Relaxed structures: Pd13Te3

In Pd13Te3, one Pd atom in 26 (next to 10 Pd and 4 Te) was replaced by Cd, In or Pb. All runs used one cell of 32 atoms, in which the atoms and the lattice relaxed.

Pd13Te3 (Fd-3m), relaxed in LDA (our DFT code):
{"group": "Fd-3m", "origin": 2, "cell": {"a": 12.554}, "sites": [["Pd", "8a", 0.125, 0.125, 0.125], ["Pd", "16d", 0, 0, 0.5], ["Pd", "32e", 0.0096, 0.0096, 0.7404], ["Pd", "48f", 0.1136, 0.375, 0.375], ["Te", "8b", 0.125, 0.125, 0.625], ["Te", "16c", 0, 0, 0]]}

Pd13Te3 (Fd-3m), relaxed in r2SCAN+SOC (our DFT code):
{"group": "Fd-3m", "origin": 2, "cell": {"a": 12.787}, "sites": [["Pd", "8a", 0.125, 0.125, 0.125], ["Pd", "16d", 0, 0, 0.5], ["Pd", "32e", 0.0105, 0.0105, 0.7395], ["Pd", "48f", 0.1123, 0.375, 0.375], ["Te", "8b", 0.125, 0.125, 0.625], ["Te", "16c", 0, 0, 0]]}

Pd13Te3 (Fd-3m), relaxed in HISS (our DFT code):
{"group": "Fd-3m", "origin": 2, "cell": {"a": 12.724}, "sites": [["Pd", "8a", 0.125, 0.125, 0.125], ["Pd", "16d", 0, 0, 0.5], ["Pd", "32e", 0.0116, 0.0116, 0.7384], ["Pd", "48f", 0.1095, 0.375, 0.375], ["Te", "8b", 0.125, 0.125, 0.625], ["Te", "16c", 0, 0, 0]]}

Cd substituting for Pd (next to 10 Pd and 4 Te) in Pd13Te3 (Fd-3m), 1 in 26, relaxed in r2SCAN (our DFT code):
{"group": "F-43m", "cell": {"a": 12.853}, "sites": [["Cd", "4c", 0.25, 0.25, 0.25], ["Pd", "4b", 0, 0, 0.5], ["Pd", "16e", 0.1138, 0.1138, 0.1138], ["Pd", "16e", 0.1258, 0.1258, 0.8742], ["Pd", "16e", 0.136, 0.136, 0.636], ["Pd", "24f", 0, 0, 0.2597], ["Pd", "24g", 0.0166, 0.25, 0.25], ["Te", "4a", 0, 0, 0], ["Te", "4d", 0.25, 0.25, 0.75], ["Te", "16e", 0.119, 0.119, 0.381]]}

Cd substituting for Pd (next to 10 Pd and 4 Te) in Pd13Te3 (Fd-3m), 1 in 26, relaxed in PBEsol (VASP):
{"group": "F-43m", "cell": {"a": 12.725}, "sites": [["Cd", "4c", 0.25, 0.25, 0.25], ["Pd", "4b", 0, 0, 0.5], ["Pd", "16e", 0.1147, 0.1147, 0.1147], ["Pd", "16e", 0.1257, 0.1257, 0.8743], ["Pd", "16e", 0.1351, 0.1351, 0.6351], ["Pd", "24f", 0, 0, 0.2589], ["Pd", "24g", 0.0146, 0.25, 0.25], ["Te", "4a", 0, 0, 0], ["Te", "4d", 0.25, 0.25, 0.75], ["Te", "16e", 0.1192, 0.1192, 0.3808]]}

Cd substituting for Pd (next to 10 Pd and 4 Te) in Pd13Te3 (Fd-3m), 1 in 26, relaxed in LDA (our DFT code):
{"group": "F-43m", "cell": {"a": 12.61}, "sites": [["Cd", "4c", 0.25, 0.25, 0.25], ["Pd", "4b", 0, 0, 0.5], ["Pd", "16e", 0.1149, 0.1149, 0.1149], ["Pd", "16e", 0.1257, 0.1257, 0.8743], ["Pd", "16e", 0.1349, 0.1349, 0.6349], ["Pd", "24f", 0, 0, 0.2587], ["Pd", "24g", 0.0145, 0.25, 0.25], ["Te", "4a", 0, 0, 0], ["Te", "4d", 0.25, 0.25, 0.75], ["Te", "16e", 0.1193, 0.1193, 0.3807]]}

Cd substituting for Pd (next to 10 Pd and 4 Te) in Pd13Te3 (Fd-3m), 1 in 26, relaxed in r2SCAN+SOC (our DFT code):
{"group": "F-43m", "cell": {"a": 12.854}, "sites": [["Cd", "4c", 0.25, 0.25, 0.25], ["Pd", "4b", 0, 0, 0.5], ["Pd", "16e", 0.1139, 0.1139, 0.1139], ["Pd", "16e", 0.1259, 0.1259, 0.8741], ["Pd", "16e", 0.1359, 0.1359, 0.6359], ["Pd", "24f", 0, 0, 0.2595], ["Pd", "24g", 0.0164, 0.25, 0.25], ["Te", "4a", 0, 0, 0], ["Te", "4d", 0.25, 0.25, 0.75], ["Te", "16e", 0.119, 0.119, 0.381]]}

Cd substituting for Pd (next to 10 Pd and 4 Te) in Pd13Te3 (Fd-3m), 1 in 26, relaxed in HISS (our DFT code):
{"group": "F-43m", "cell": {"a": 12.8}, "sites": [["Cd", "4c", 0.25, 0.25, 0.25], ["Pd", "4b", 0, 0, 0.5], ["Pd", "16e", 0.1122, 0.1122, 0.1122], ["Pd", "16e", 0.1263, 0.1263, 0.8737], ["Pd", "16e", 0.1369, 0.1369, 0.6369], ["Pd", "24f", 0, 0, 0.2627], ["Pd", "24g", 0.0218, 0.25, 0.25], ["Te", "4a", 0, 0, 0], ["Te", "4d", 0.25, 0.25, 0.75], ["Te", "16e", 0.1187, 0.1187, 0.3813]]}

Cd substituting for Pd (next to 10 Pd and 4 Te) in Pd13Te3 (Fd-3m), 1 in 26, relaxed in HSE06 (our DFT code):
{"group": "F-43m", "cell": {"a": 12.82}, "sites": [["Cd", "4c", 0.25, 0.25, 0.25], ["Pd", "4b", 0, 0, 0.5], ["Pd", "16e", 0.1129, 0.1129, 0.1129], ["Pd", "16e", 0.126, 0.126, 0.874], ["Pd", "16e", 0.1366, 0.1366, 0.6366], ["Pd", "24f", 0, 0, 0.2617], ["Pd", "24g", 0.0194, 0.25, 0.25], ["Te", "4a", 0, 0, 0], ["Te", "4d", 0.25, 0.25, 0.75], ["Te", "16e", 0.1188, 0.1188, 0.3812]]}

In substituting for Pd (next to 10 Pd and 4 Te) in Pd13Te3 (Fd-3m), 1 in 26, relaxed in r2SCAN (our DFT code):
{"group": "F-43m", "cell": {"a": 12.872}, "sites": [["In", "4c", 0.25, 0.25, 0.25], ["Pd", "4b", 0, 0, 0.5], ["Pd", "16e", 0.1139, 0.1139, 0.1139], ["Pd", "16e", 0.1265, 0.1265, 0.8735], ["Pd", "16e", 0.136, 0.136, 0.636], ["Pd", "24f", 0, 0, 0.2591], ["Pd", "24g", 0.0174, 0.25, 0.25], ["Te", "4a", 0, 0, 0], ["Te", "4d", 0.25, 0.25, 0.75], ["Te", "16e", 0.1175, 0.1175, 0.3825]]}

In substituting for Pd (next to 10 Pd and 4 Te) in Pd13Te3 (Fd-3m), 1 in 26, relaxed in PBEsol (VASP):
{"group": "F-43m", "cell": {"a": 12.745}, "sites": [["In", "4c", 0.25, 0.25, 0.25], ["Pd", "4b", 0, 0, 0.5], ["Pd", "16e", 0.1149, 0.1149, 0.1149], ["Pd", "16e", 0.1262, 0.1262, 0.8738], ["Pd", "16e", 0.1351, 0.1351, 0.6351], ["Pd", "24f", 0, 0, 0.2583], ["Pd", "24g", 0.0152, 0.25, 0.25], ["Te", "4a", 0, 0, 0], ["Te", "4d", 0.25, 0.25, 0.75], ["Te", "16e", 0.1176, 0.1176, 0.3824]]}

In substituting for Pd (next to 10 Pd and 4 Te) in Pd13Te3 (Fd-3m), 1 in 26, relaxed in LDA (our DFT code):
{"group": "F-43m", "cell": {"a": 12.629}, "sites": [["In", "4c", 0.25, 0.25, 0.25], ["Pd", "4b", 0, 0, 0.5], ["Pd", "16e", 0.1151, 0.1151, 0.1151], ["Pd", "16e", 0.1262, 0.1262, 0.8738], ["Pd", "16e", 0.1349, 0.1349, 0.6349], ["Pd", "24f", 0, 0, 0.258], ["Pd", "24g", 0.0148, 0.25, 0.25], ["Te", "4a", 0, 0, 0], ["Te", "4d", 0.25, 0.25, 0.75], ["Te", "16e", 0.1177, 0.1177, 0.3823]]}

In substituting for Pd (next to 10 Pd and 4 Te) in Pd13Te3 (Fd-3m), 1 in 26, relaxed in r2SCAN+SOC (our DFT code):
{"group": "F-43m", "cell": {"a": 12.872}, "sites": [["In", "4c", 0.25, 0.25, 0.25], ["Pd", "4b", 0, 0, 0.5], ["Pd", "16e", 0.114, 0.114, 0.114], ["Pd", "16e", 0.1264, 0.1264, 0.8736], ["Pd", "16e", 0.1359, 0.1359, 0.6359], ["Pd", "24f", 0, 0, 0.2589], ["Pd", "24g", 0.0171, 0.25, 0.25], ["Te", "4a", 0, 0, 0], ["Te", "4d", 0.25, 0.25, 0.75], ["Te", "16e", 0.1175, 0.1175, 0.3825]]}

In substituting for Pd (next to 10 Pd and 4 Te) in Pd13Te3 (Fd-3m), 1 in 26, relaxed in HISS (our DFT code):
{"group": "F-43m", "cell": {"a": 12.821}, "sites": [["In", "4c", 0.25, 0.25, 0.25], ["Pd", "4b", 0, 0, 0.5], ["Pd", "16e", 0.1124, 0.1124, 0.1124], ["Pd", "16e", 0.127, 0.127, 0.873], ["Pd", "16e", 0.1369, 0.1369, 0.6369], ["Pd", "24f", 0, 0, 0.2616], ["Pd", "24g", 0.0227, 0.25, 0.25], ["Te", "4a", 0, 0, 0], ["Te", "4d", 0.25, 0.25, 0.75], ["Te", "16e", 0.1173, 0.1173, 0.3827]]}

In substituting for Pd (next to 10 Pd and 4 Te) in Pd13Te3 (Fd-3m), 1 in 26, relaxed in HSE06 (our DFT code):
{"group": "F-43m", "cell": {"a": 12.84}, "sites": [["In", "4c", 0.25, 0.25, 0.25], ["Pd", "4b", 0, 0, 0.5], ["Pd", "16e", 0.1129, 0.1129, 0.1129], ["Pd", "16e", 0.1267, 0.1267, 0.8733], ["Pd", "16e", 0.1366, 0.1366, 0.6366], ["Pd", "24f", 0, 0, 0.2609], ["Pd", "24g", 0.0204, 0.25, 0.25], ["Te", "4a", 0, 0, 0], ["Te", "4d", 0.25, 0.25, 0.75], ["Te", "16e", 0.1173, 0.1173, 0.3827]]}

Pb substituting for Pd (next to 10 Pd and 4 Te) in Pd13Te3 (Fd-3m), 1 in 26, relaxed in r2SCAN (our DFT code):
{"group": "F-43m", "cell": {"a": 12.917}, "sites": [["Pb", "4c", 0.25, 0.25, 0.25], ["Pd", "4b", 0, 0, 0.5], ["Pd", "16e", 0.1134, 0.1134, 0.1134], ["Pd", "16e", 0.126, 0.126, 0.874], ["Pd", "16e", 0.136, 0.136, 0.636], ["Pd", "24f", 0, 0, 0.2591], ["Pd", "24g", 0.0144, 0.25, 0.25], ["Te", "4a", 0, 0, 0], ["Te", "4d", 0.25, 0.25, 0.75], ["Te", "16e", 0.1157, 0.1157, 0.3843]]}

Pb substituting for Pd (next to 10 Pd and 4 Te) in Pd13Te3 (Fd-3m), 1 in 26, relaxed in PBEsol (VASP):
{"group": "F-43m", "cell": {"a": 12.785}, "sites": [["Pb", "4c", 0.25, 0.25, 0.25], ["Pd", "4b", 0, 0, 0.5], ["Pd", "16e", 0.1143, 0.1143, 0.1143], ["Pd", "16e", 0.126, 0.126, 0.874], ["Pd", "16e", 0.135, 0.135, 0.635], ["Pd", "24f", 0, 0, 0.2581], ["Pd", "24g", 0.013, 0.25, 0.25], ["Te", "4a", 0, 0, 0], ["Te", "4d", 0.25, 0.25, 0.75], ["Te", "16e", 0.116, 0.116, 0.384]]}

Pb substituting for Pd (next to 10 Pd and 4 Te) in Pd13Te3 (Fd-3m), 1 in 26, relaxed in LDA (our DFT code):
{"group": "F-43m", "cell": {"a": 12.669}, "sites": [["Pb", "4c", 0.25, 0.25, 0.25], ["Pd", "4b", 0, 0, 0.5], ["Pd", "16e", 0.1145, 0.1145, 0.1145], ["Pd", "16e", 0.126, 0.126, 0.874], ["Pd", "16e", 0.1348, 0.1348, 0.6348], ["Pd", "24f", 0, 0, 0.2578], ["Pd", "24g", 0.0128, 0.25, 0.25], ["Te", "4a", 0, 0, 0], ["Te", "4d", 0.25, 0.25, 0.75], ["Te", "16e", 0.116, 0.116, 0.384]]}

Pb substituting for Pd (next to 10 Pd and 4 Te) in Pd13Te3 (Fd-3m), 1 in 26, relaxed in r2SCAN+SOC (our DFT code):
{"group": "F-43m", "cell": {"a": 12.916}, "sites": [["Pb", "4c", 0.25, 0.25, 0.25], ["Pd", "4b", 0, 0, 0.5], ["Pd", "16e", 0.1134, 0.1134, 0.1134], ["Pd", "16e", 0.126, 0.126, 0.874], ["Pd", "16e", 0.136, 0.136, 0.636], ["Pd", "24f", 0, 0, 0.259], ["Pd", "24g", 0.0141, 0.25, 0.25], ["Te", "4a", 0, 0, 0], ["Te", "4d", 0.25, 0.25, 0.75], ["Te", "16e", 0.1157, 0.1157, 0.3843]]}

Pb substituting for Pd (next to 10 Pd and 4 Te) in Pd13Te3 (Fd-3m), 1 in 26, relaxed in HISS (our DFT code):
{"group": "F-43m", "cell": {"a": 12.864}, "sites": [["Pb", "4c", 0.25, 0.25, 0.25], ["Pd", "4b", 0, 0, 0.5], ["Pd", "16e", 0.1123, 0.1123, 0.1123], ["Pd", "16e", 0.1259, 0.1259, 0.8741], ["Pd", "16e", 0.1369, 0.1369, 0.6369], ["Pd", "24f", 0, 0, 0.2618], ["Pd", "24g", 0.0178, 0.25, 0.25], ["Te", "4a", 0, 0, 0], ["Te", "4d", 0.25, 0.25, 0.75], ["Te", "16e", 0.1156, 0.1156, 0.3844]]}

Pb substituting for Pd (next to 10 Pd and 4 Te) in Pd13Te3 (Fd-3m), 1 in 26, relaxed in HSE06 (our DFT code):
{"group": "F-43m", "cell": {"a": 12.882}, "sites": [["Pb", "4c", 0.25, 0.25, 0.25], ["Pd", "4b", 0, 0, 0.5], ["Pd", "16e", 0.1126, 0.1126, 0.1126], ["Pd", "16e", 0.126, 0.126, 0.874], ["Pd", "16e", 0.1366, 0.1366, 0.6366], ["Pd", "24f", 0, 0, 0.2611], ["Pd", "24g", 0.0167, 0.25, 0.25], ["Te", "4a", 0, 0, 0], ["Te", "4d", 0.25, 0.25, 0.75], ["Te", "16e", 0.1156, 0.1156, 0.3844]]}
